Crystal record: Ti8Pt (I4/mmm)

Ti8Pt was modelled from V8Pt (I4/mmm) by replacing V by Hf, then replacing Hf by Ti.

Method
We optimised the atoms and lattice with plane-wave r2SCAN in our DFT code, keeping the symmetry. For comparison we relaxed it with PBEsol (our DFT code) and the machine-learned potential SevenNet-0.

Computing times, on virtual CPUs of a shared AMD EPYC server
Method | k-points | One run
r2SCAN (our DFT code) | 10×10×10 | 93 s on 1 CPU
r2SCAN (VASP) | 10×10×10 | not given
PBEsol (our DFT code) | 10×10×10 | 58 s on 1 CPU
SCAN+rVV10 (VASP) | 10×10×10 | not given
r2SCAN+D3(BJ)-ATM (our DFT code) | 10×10×10 | 76 s on 1 CPU
SevenNet-0 | n/a | under 1 s on 1 CPU
One run is the wall time to compute the 9-atom cell from scratch, at fixed geometry with those k-points, plus any analysis of its bands, orbitals and charges, which differs between methods.

A machine-learned potential finds that this structure, once disturbed, distorts and gains at least 17 meV per atom. The density of states is a broadened average over interpolated bands, and can be 20% or more from the value at the Fermi level itself.

Structure
data_Ti8Pt
_symmetry_space_group_name_H-M 'I4/mmm'
_symmetry_Int_Tables_number 139
_cell_length_a 9.815
_cell_length_b 9.815
_cell_length_c 3.099
_cell_angle_alpha 90
_cell_angle_beta 90
_cell_angle_gamma 90
loop_
_atom_site_label
_atom_site_fract_x
_atom_site_fract_y
_atom_site_fract_z
Ti1 0.3367 0.3367 0
Ti2 0 0.335 0
Pt1 0 0 0

Properties
Property | Method and value
Formation energy (eV/atom) | r2SCAN gives −0.199, PBEsol gives −0.204, SevenNet-0 gives −0.287
Volume per atom (Å³) | r2SCAN gives 16.59, PBEsol gives 16.06, SevenNet-0 gives 16.63
Density of states at E_F (states/eV per atom) | r2SCAN gives 1.69, PBEsol gives 1.76
Highest phonon at Γ (cm⁻¹) | PBEsol gives 274, SevenNet-0 gives 197

It has no band gap in r2SCAN, and the states at the Fermi level are mainly Ti d.

Stability
At 0 K, PBEsol finds it unstable against strain.